Computed properties of BaNb6O16 (Amm2)

BaNb6O16 was built from SrNb6O16 (Amm2) by replacing Sr by Ba.

How was it computed?
We optimised the atoms and lattice with plane-wave HSE06 in our DFT code, keeping the symmetry. For comparison we relaxed it with r2SCAN (our DFT code) and the machine-learned potential MACE-MPA-0.

Computing times, on virtual CPUs of a shared AMD EPYC server
Method | k-points | One run
HSE06 (our DFT code) | 5×2×2 | 1.7 min on 2 CPUs
r2SCAN (our DFT code) | 5×2×2 | 72 s on 1 CPU
r2SCAN+rVV10 (our DFT code) | 5×2×2 | 52 s on 1 CPU
mTASK (VASP) | 5×2×2 | not given
r2SCANh (our DFT code) | 4×2×2 | 2.4 min on 2 CPUs
MACE-MPA-0 | n/a | under 1 s on 1 CPU
One run is the wall time to compute the 23-atom cell from scratch, at fixed geometry with those k-points, plus any analysis of its bands, orbitals and charges, which differs between methods. Semilocal runs correct the energies, forces and stresses of r2SCANh (our DFT code) for a coarse k-mesh, and a single run's time leaves them out.

A machine-learned potential finds that this structure, once disturbed, distorts and gains at least 13 meV per atom.

Where are the atoms?
The crystal is orthorhombic, Amm2 (No. 38), with a = 3.850 Å, b = 10.331 Å, c = 15.086 Å. Its sites are O 2a (0, 0, 0.8170), 2a (0, 0, 0.5985), 2b (1/2, 0, 0.4578), 2b (1/2, 0, 0.1238), 4d (0, 0.1775, 0.1476), 4d (0, 0.1878, 0.4150), 4e (1/2, 0.3780, 0.2062), 4e (1/2, 0.3721, 0.4055), 4e (1/2, 0.1499, 0.2883), 4e (1/2, 0.3035, 0.0517); Ba 2a (0, 0, 0.0010); Nb 2b (1/2, 0, 0.8036), 2b (1/2, 0, 0.5917), 4e (1/2, 0.1825, 0.1709), 4e (1/2, 0.1879, 0.4206).

What does the calculation predict?
Band gap (eV): HSE06 gives 3.11, r2SCAN gives 2.12
Formation energy (eV/atom): HSE06 gives −2.805, r2SCAN gives −2.958, MACE-MPA-0 gives −2.783
Volume per atom (Å³): HSE06 gives 13.04, r2SCAN gives 13.18, MACE-MPA-0 gives 13.83
Harmonic-mean electron mass (m_e): HSE06 gives 0.637
Highest TO phonon at Γ (cm⁻¹): MACE-MPA-0 gives 830

In HSE06 the gap is indirect.

What is known of its stability?
At 0 K, PBEsol in our DFT code finds it unstable, with imaginary vibration at the zone centre (down to 205i cm⁻¹).